Relaxed structures: K3ReC4N4O2

One point defect at a time was put into K3ReC4N4O2: N-on-C antisite (site 1 of 2); C vacancy (site 2 of 2); O vacancy. The perfect cell has 28 atoms. Its lattice was held, and the atoms relaxed.

K3ReC4N4O2 (P-1), relaxed in vdW-DF2 (VASP):
{"group": "P-1", "cell": {"a": 6.441, "b": 6.998, "c": 7.546, "alpha": 108.21, "beta": 110.64, "gamma": 104.77}, "sites": [["C", "2i", 0.1017, 0.3985, 0.7502], ["C", "2i", 0.3311, 0.8015, 0.6788], ["K", "1a", 0, 0, 0], ["K", "2i", 0.4596, 0.6645, 0.3044], ["N", "2i", 0.1564, 0.3378, 0.8811], ["N", "2i", 0.486, 0.0438, 0.2452], ["O", "2i", 0.1615, 0.3624, 0.388], ["Re", "1g", 0, 0.5, 0.5]]}

K3ReC4N4O2 (P-1), relaxed in r2SCAN+rVV10 (our DFT code):
{"group": "P-1", "cell": {"a": 6.225, "b": 6.904, "c": 7.387, "alpha": 108.93, "beta": 109.71, "gamma": 104.19}, "sites": [["C", "2i", 0.0987, 0.4003, 0.748], ["C", "2i", 0.3268, 0.7979, 0.6765], ["K", "1a", 0, 0, 0], ["K", "2i", 0.458, 0.6643, 0.3035], ["N", "2i", 0.1523, 0.3378, 0.8789], ["N", "2i", 0.4896, 0.0456, 0.2466], ["O", "2i", 0.1663, 0.3636, 0.3887], ["Re", "1g", 0, 0.5, 0.5]]}

A neutral N-on-C antisite (site 1 of 2) in K3ReC4N4O2 (P-1), 28-atom cell, spin-polarized, relaxed in HSE06 (our DFT code):
28
Lattice="-3.7939 3.0392 -6.3157 4.6234 6.7139 -0.0053 4.4783 -3.7796 -6.4135" pbc="T T T"
K 1.583 2.773 -10.819
O 0.021 0.571 -10.263
Re 4.887 1.126 -9.597
Re 3.098 7.793 -9.451
O 3.372 1.694 -8.873
C 5.99 2.589 -8.526
K 1.712 -0.537 -8.383
C -0.406 2.581 -8.43
C 5.085 -0.292 -8.035
N 0.286 3.401 -7.987
N 6.664 3.4 -8.042
N 3.27 6.513 -7.983
N 5.203 -1.094 -7.206
N 3.342 5.753 -7.145
K 4.464 -3.753 -6.416
K 2.603 2.878 -6.293
N 1.919 0.169 -5.586
N 0.109 7.095 -5.604
C 0.215 6.313 -4.755
C 2.057 -0.595 -4.723
N -1.356 2.62 -4.736
N 5.034 2.558 -4.717
C -0.692 3.439 -4.253
K 3.676 6.583 -4.28
C 5.755 3.318 -4.219
O 1.93 4.332 -3.897
O 5.317 5.428 -2.513
K 3.649 3.195 -1.965

A neutral N-on-C antisite (site 1 of 2) in K3ReC4N4O2 (P-1), 28-atom cell, spin-polarized, relaxed in PBEsol (our DFT code):
28
Lattice="-3.7278 3.0025 -6.2676 4.5548 6.6766 0.0089 4.3689 -3.7422 -6.3492" pbc="T T T"
K 1.532 2.76 -10.731
O 0.049 0.544 -10.181
Re 4.774 1.128 -9.499
Re 3.041 7.736 -9.357
O 3.246 1.705 -8.77
C -0.412 2.558 -8.362
C 5.868 2.577 -8.433
K 1.672 -0.545 -8.288
C 4.965 -0.28 -7.95
N 0.276 3.398 -7.919
N 6.546 3.399 -7.943
N 3.209 6.455 -7.894
N 5.081 -1.091 -7.112
N 3.278 5.683 -7.045
K 4.364 -3.719 -6.36
K 2.545 2.873 -6.241
N 0.12 7.06 -5.565
N 1.878 0.185 -5.545
C 2.01 -0.589 -4.673
N 4.923 2.541 -4.68
N -1.343 2.582 -4.709
C 0.221 6.268 -4.708
K 3.591 6.543 -4.259
C 5.645 3.312 -4.172
C -0.682 3.415 -4.215
O 1.939 4.289 -3.87
O 5.181 5.408 -2.456
K 3.593 3.183 -1.923

A neutral N-on-C antisite (site 1 of 2) in K3ReC4N4O2 (P-1), 28-atom cell, spin-polarized, relaxed in r2SCAN (our DFT code):
28
Lattice="-3.7484 3.0412 -6.2982 4.5658 6.7185 -0.0039 4.3304 -3.72 -6.3091" pbc="T T T"
K 1.494 2.828 -10.728
O 0.011 0.605 -10.182
Re 4.731 1.189 -9.48
Re 3.012 7.827 -9.376
O 3.197 1.758 -8.766
C 5.817 2.648 -8.39
K 1.622 -0.496 -8.276
C -0.453 2.615 -8.347
C 4.915 -0.237 -7.928
N 0.231 3.453 -7.914
N 6.485 3.467 -7.903
N 3.172 6.531 -7.918
N 5.038 -1.053 -7.107
N 3.241 5.748 -7.087
K 4.324 -3.694 -6.321
K 2.527 2.926 -6.246
N 0.122 7.124 -5.573
N 1.861 0.222 -5.514
C 1.996 -0.556 -4.657
N -1.338 2.615 -4.747
N 4.929 2.585 -4.686
C 0.225 6.326 -4.732
C -0.682 3.444 -4.259
K 3.578 6.596 -4.279
C 5.644 3.354 -4.182
O 1.94 4.338 -3.876
O 5.171 5.456 -2.461
K 3.591 3.216 -1.928

A neutral N-on-C antisite (site 1 of 2) in K3ReC4N4O2 (P-1), 28-atom cell, spin-polarized, relaxed in vdW-DF2 (VASP):
28
Lattice="-3.7985 3.0969 -6.3367 4.6648 6.7603 -0.0659 4.4189 -3.6793 -6.313" pbc="T T T"
K 1.56 2.923 -10.789
O 0.062 0.666 -10.219
Re 4.844 1.281 -9.535
Re 3.104 7.952 -9.485
O 3.269 1.854 -8.804
C -0.441 2.732 -8.357
C 5.95 2.768 -8.406
K 1.688 -0.428 -8.301
C 5.032 -0.194 -7.96
N 3.266 6.601 -7.99
N 0.259 3.571 -7.932
N 6.631 3.59 -7.922
N 3.33 5.801 -7.16
N 5.155 -1.023 -7.14
K 4.412 -3.657 -6.322
K 2.598 2.997 -6.304
N 0.132 7.231 -5.648
N 1.892 0.299 -5.537
N -1.34 2.629 -4.837
N 5.045 2.615 -4.79
C 0.242 6.423 -4.807
C 2.034 -0.492 -4.682
C 5.77 3.388 -4.288
C -0.677 3.464 -4.35
K 3.665 6.666 -4.347
O 2.007 4.39 -3.947
O 5.261 5.511 -2.493
K 3.662 3.255 -1.978

A neutral N-on-C antisite (site 1 of 2) in K3ReC4N4O2 (P-1), 28-atom cell, spin-polarized, relaxed in r2SCAN+rVV10 (our DFT code):
28
Lattice="-3.7106 3.052 -6.2623 4.5251 6.6981 -0.0284 4.2137 -3.6318 -6.1806" pbc="T T T"
K 1.425 2.898 -10.608
O -0.001 0.669 -10.064
Re 4.611 1.274 -9.345
Re 2.951 7.857 -9.297
O 3.068 1.835 -8.647
K 1.554 -0.425 -8.156
C -0.493 2.67 -8.234
C 5.676 2.731 -8.237
C 4.782 -0.164 -7.806
N 0.184 3.519 -7.811
N 3.097 6.548 -7.85
N 6.337 3.555 -7.747
N 4.909 -0.993 -6.999
N 3.163 5.749 -7.033
K 4.21 -3.604 -6.197
K 2.466 2.968 -6.181
N 0.141 7.148 -5.54
N 1.819 0.285 -5.425
N -1.309 2.606 -4.761
N 4.855 2.603 -4.663
C 0.239 6.335 -4.712
C 1.951 -0.506 -4.578
C -0.664 3.442 -4.27
K 3.516 6.601 -4.266
C 5.566 3.375 -4.156
O 1.947 4.346 -3.853
O 5.064 5.47 -2.436
K 3.546 3.23 -1.907

A neutral C vacancy (site 2 of 2) in K3ReC4N4O2 (P-1), 28-atom cell, relaxed in HSE06 (our DFT code):
27
Lattice="-3.7939 3.0392 -6.3157 4.6234 6.7139 -0.0053 4.4783 -3.7796 -6.4135" pbc="T T T"
K 1.675 2.776 -10.744
O -0.019 0.679 -10.16
Re -1.344 1.532 -9.288
O 3.407 1.689 -8.864
C 6.026 2.55 -8.533
N -0.515 2.758 -8.478
K 1.713 -0.569 -8.371
C 5.096 -0.309 -7.994
N 6.686 3.369 -8.049
C 3.339 6.659 -7.832
N 5.188 -1.087 -7.14
N 3.335 5.741 -7.128
K 9.047 2.947 -6.373
K 2.885 2.962 -6.338
N 1.922 0.336 -5.658
N 0.145 7.01 -5.635
C 0.248 6.245 -4.769
C 2.121 -0.311 -4.72
N -1.389 2.604 -4.701
N 5.026 2.482 -4.589
K 3.663 6.518 -4.351
C 5.74 3.355 -4.298
C -0.698 3.404 -4.224
O 1.942 4.267 -3.889
Re 0.435 4.861 -3.172
O 5.353 5.449 -2.499
K 3.707 3.111 -2.023

A neutral C vacancy (site 2 of 2) in K3ReC4N4O2 (P-1), 28-atom cell, relaxed in PBEsol (our DFT code):
27
Lattice="-3.7278 3.0025 -6.2676 4.5548 6.6766 0.0089 4.3689 -3.7422 -6.3492" pbc="T T T"
K 1.614 2.773 -10.638
O 0.014 0.662 -10.071
Re -1.345 1.524 -9.216
O 3.285 1.687 -8.766
C 5.895 2.526 -8.443
N -0.511 2.802 -8.443
K 1.663 -0.576 -8.305
C 4.971 -0.305 -7.903
N 6.544 3.365 -7.944
C 3.265 6.624 -7.76
N 3.254 5.694 -7.051
N 5.057 -1.081 -7.029
K 2.854 2.936 -6.278
K 8.872 2.937 -6.296
N 1.871 0.34 -5.645
N 0.15 6.951 -5.602
C 2.057 -0.314 -4.696
N -1.375 2.543 -4.669
C 0.254 6.176 -4.728
N 4.985 2.53 -4.532
K 3.581 6.466 -4.3
C -0.687 3.358 -4.185
C 5.668 3.433 -4.219
O 1.951 4.199 -3.86
Re 0.432 4.807 -3.141
O 5.209 5.445 -2.423
K 3.641 3.04 -1.976

A neutral C vacancy (site 2 of 2) in K3ReC4N4O2 (P-1), 28-atom cell, relaxed in r2SCAN (our DFT code):
27
Lattice="-3.7484 3.0412 -6.2982 4.5658 6.7185 -0.0039 4.3304 -3.72 -6.3091" pbc="T T T"
K 1.599 2.846 -10.669
O -0.025 0.741 -10.052
Re -1.356 1.611 -9.184
O 3.235 1.729 -8.767
C 5.85 2.588 -8.412
N -0.527 2.843 -8.363
K 1.636 -0.539 -8.274
C 4.925 -0.275 -7.892
N 6.501 3.423 -7.93
C 3.241 6.712 -7.762
N 3.213 5.764 -7.093
N 5.013 -1.061 -7.037
K 2.765 3 -6.301
K 8.802 3.013 -6.228
N 1.854 0.391 -5.586
N 0.145 7.017 -5.608
C 0.257 6.232 -4.756
N -1.376 2.57 -4.712
C 2.067 -0.241 -4.637
N 4.932 2.541 -4.561
C 5.613 3.46 -4.319
K 3.59 6.501 -4.326
C -0.689 3.38 -4.236
O 1.954 4.246 -3.877
Re 0.428 4.838 -3.169
O 5.224 5.507 -2.414
K 3.659 3.093 -1.988

A neutral C vacancy (site 2 of 2) in K3ReC4N4O2 (P-1), 28-atom cell, relaxed in r2SCAN+rVV10 (our DFT code):
27
Lattice="-3.7106 3.052 -6.2623 4.5251 6.6981 -0.0284 4.2137 -3.6318 -6.1806" pbc="T T T"
K 1.535 2.929 -10.562
O -0.038 0.826 -9.919
Re -1.375 1.695 -9.06
O 3.106 1.785 -8.662
C 5.703 2.652 -8.272
K 1.57 -0.472 -8.154
N -0.553 2.929 -8.232
C 4.789 -0.221 -7.775
N 6.335 3.501 -7.787
C 3.169 6.755 -7.687
N 3.133 5.786 -7.048
N 4.872 -1.015 -6.927
K 2.701 3.047 -6.255
K 8.605 3.08 -6.093
N 0.15 7.017 -5.584
N 1.814 0.47 -5.493
N -1.36 2.54 -4.732
C 0.269 6.215 -4.749
C 2.024 -0.161 -4.541
N 4.893 2.601 -4.535
C -0.674 3.353 -4.257
C 5.543 3.542 -4.295
K 3.539 6.487 -4.3
O 1.963 4.228 -3.861
Re 0.425 4.81 -3.174
O 5.125 5.541 -2.356
K 3.617 3.062 -1.966

A neutral O vacancy in K3ReC4N4O2 (P-1), 28-atom cell, spin-polarized, relaxed in HSE06 (our DFT code):
27
Lattice="-3.7939 3.0392 -6.3157 4.6234 6.7139 -0.0053 4.4783 -3.7796 -6.4135" pbc="T T T"
K 1.791 2.995 -10.917
O 3.323 1.604 -8.908
C -0.243 2.448 -8.663
C 5.882 2.468 -8.582
N 0.539 3.227 -8.27
N 6.429 3.381 -8.124
K 1.629 -0.534 -7.987
C 4.952 -0.434 -7.992
C 3.083 6.727 -7.795
N 4.999 -1.209 -7.129
N 3.39 5.863 -7.07
K 8.776 2.763 -6.476
K 2.712 3.109 -6.524
N 0.133 6.785 -5.722
N 2.124 0.505 -5.398
N 6.449 2.579 -4.79
C 0.21 6.054 -4.827
N -1.75 2.704 -4.7
C 1.959 -0.257 -4.527
K 3.44 6.686 -4.402
C -0.919 3.357 -4.222
C 6.666 3.548 -4.169
O 1.837 4.082 -3.885
Re 0.337 4.724 -3.192
Re 1.893 -1.597 -2.935
O 4.837 5.478 -2.452
K 3.619 2.99 -2.065

A neutral O vacancy in K3ReC4N4O2 (P-1), 28-atom cell, spin-polarized, relaxed in PBEsol (our DFT code):
27
Lattice="-3.7278 3.0025 -6.2676 4.5548 6.6766 0.0089 4.3689 -3.7422 -6.3492" pbc="T T T"
K 1.675 2.941 -10.847
O 3.219 1.602 -8.821
C -0.246 2.392 -8.56
C 5.766 2.462 -8.504
N 0.551 3.167 -8.147
N 6.29 3.395 -8.027
K 1.607 -0.511 -7.898
C 4.856 -0.436 -7.944
C 3.029 6.681 -7.717
N 4.887 -1.227 -7.079
N 3.369 5.809 -6.992
K 2.778 3.077 -6.473
K 8.535 2.79 -6.344
N 0.115 6.772 -5.688
N 2.203 0.498 -5.346
C 0.213 6.022 -4.793
N 6.153 2.573 -4.724
N -1.75 2.684 -4.673
C 1.965 -0.26 -4.469
K 3.377 6.669 -4.372
C -0.897 3.338 -4.204
C 6.433 3.541 -4.099
O 1.872 4.05 -3.885
Re 0.357 4.688 -3.184
Re 6.379 5.1 -2.88
O 4.712 5.505 -2.376
K 3.593 2.938 -2.035

A neutral O vacancy in K3ReC4N4O2 (P-1), 28-atom cell, spin-polarized, relaxed in r2SCAN (our DFT code):
27
Lattice="-3.7484 3.0412 -6.2982 4.5658 6.7185 -0.0039 4.3304 -3.72 -6.3091" pbc="T T T"
K 1.614 2.973 -10.861
O 3.196 1.646 -8.838
C -0.234 2.393 -8.534
C 5.72 2.545 -8.483
N 0.56 3.141 -8.093
C 4.835 -0.399 -7.957
N 6.205 3.489 -8.002
K 1.572 -0.412 -7.898
C 2.985 6.746 -7.719
N 4.852 -1.2 -7.11
N 3.328 5.876 -7.008
K 2.919 3.109 -6.45
K 8.451 2.874 -6.285
N 0.077 6.852 -5.709
N 2.197 0.539 -5.29
C 0.216 6.09 -4.84
N -1.747 2.741 -4.725
N 5.92 2.657 -4.71
C 1.951 -0.22 -4.427
K 3.392 6.737 -4.367
C -0.878 3.373 -4.275
C 6.295 3.592 -4.097
O 1.91 4.12 -3.919
Re 0.381 4.73 -3.235
Re 6.378 5.147 -2.858
O 4.719 5.575 -2.343
K 3.631 2.933 -2.074

A neutral O vacancy in K3ReC4N4O2 (P-1), 28-atom cell, spin-polarized, relaxed in r2SCAN+rVV10 (our DFT code):
27
Lattice="-3.7106 3.052 -6.2623 4.5251 6.6981 -0.0284 4.2137 -3.6318 -6.1806" pbc="T T T"
K 1.521 3.007 -10.741
O 3.096 1.719 -8.738
C -0.255 2.419 -8.399
C 5.597 2.636 -8.352
C 4.733 -0.329 -7.861
N 0.535 3.155 -7.934
N 6.05 3.591 -7.863
K 1.509 -0.309 -7.795
C 2.914 6.757 -7.656
N 4.743 -1.145 -7.028
N 3.263 5.88 -6.958
K 2.972 3.135 -6.352
K 8.262 2.977 -6.139
N 0.075 6.888 -5.688
N 2.175 0.596 -5.193
C 0.237 6.108 -4.839
N -1.727 2.756 -4.748
N 5.671 2.692 -4.647
C 1.913 -0.173 -4.342
C -0.845 3.378 -4.307
K 3.357 6.756 -4.346
C 6.101 3.615 -4.049
O 1.947 4.137 -3.924
Re 0.407 4.729 -3.253
Re 6.273 5.162 -2.813
O 4.621 5.601 -2.299
K 3.596 2.907 -2.067
